ZrMnGe (I4/mmm)

This crystal was built from ZrVGe (I4/mmm) by replacing V by Mn.

Method
r2SCAN: meta-GGA DFT (VASP), gave the structure
PBEsol: plane-wave DFT (GPAW), relaxed for itself
MACE-MPA-0: machine-learned potential, relaxed for itself

Computing times, on virtual CPUs of a shared AMD EPYC server
Method | k-points | One run
r2SCAN (VASP) | 10×10×10 | not given
r2SCAN (GPAW) | 10×10×10 | 21 min on 8 CPUs
PBEsol (GPAW) | 10×10×10 | 4 min on 8 CPUs
MACE-MPA-0 | n/a | under 1 s on 1 CPU
One run is the wall time to compute the 6-atom cell from scratch, at fixed geometry with those k-points, plus any analysis of its bands, orbitals and charges, which differs between methods.

r2SCAN tends to overstate a metal's moments. The formation energy's elemental references include antiferromagnetic fcc Mn. Bulk ZrMnGe was computed with parallel spins. At its relaxed geometry under PBEsol, one antiparallel start ends about 70 meV per magnetic atom higher, and no other order was tried. That test may not hold for r2SCAN, which finds much larger moments.

Properties
Formation energy (eV/atom): r2SCAN gives −0.669, PBEsol gives −0.623, MACE-MPA-0 gives −0.579
Spin moment per atom (μB): r2SCAN gives 1.24, PBEsol gives 0.56
Volume per atom (Å³): r2SCAN gives 17.57, PBEsol gives 15.89, MACE-MPA-0 gives 16.81
Bulk modulus (GPa): MACE-MPA-0 gives 110

It has no band gap in r2SCAN, and the states at the Fermi level are mainly Mn d and Zr d.

Stability
At 0 K, MACE-MPA-0 finds no imaginary vibration in a supercell of 24 atoms.

Structure
The crystal is tetragonal (I4/mmm). Its primitive cell in JSON:
{"lattice_angstrom": [[-3.8508, 0.0, 0.0], [0.0, 3.8508, 0.0], [1.9254, -1.9254, -7.11]], "species": ["Mn", "Mn", "Ge", "Ge", "Zr", "Zr"], "fractional": [[0.0, 0.5, 0.0], [0.5, 0.0, 0.0], [0.6282, 0.6282, 0.2565], [0.3718, 0.3718, 0.7435], [0.8249, 0.8249, 0.6498], [0.1751, 0.1751, 0.3502]]}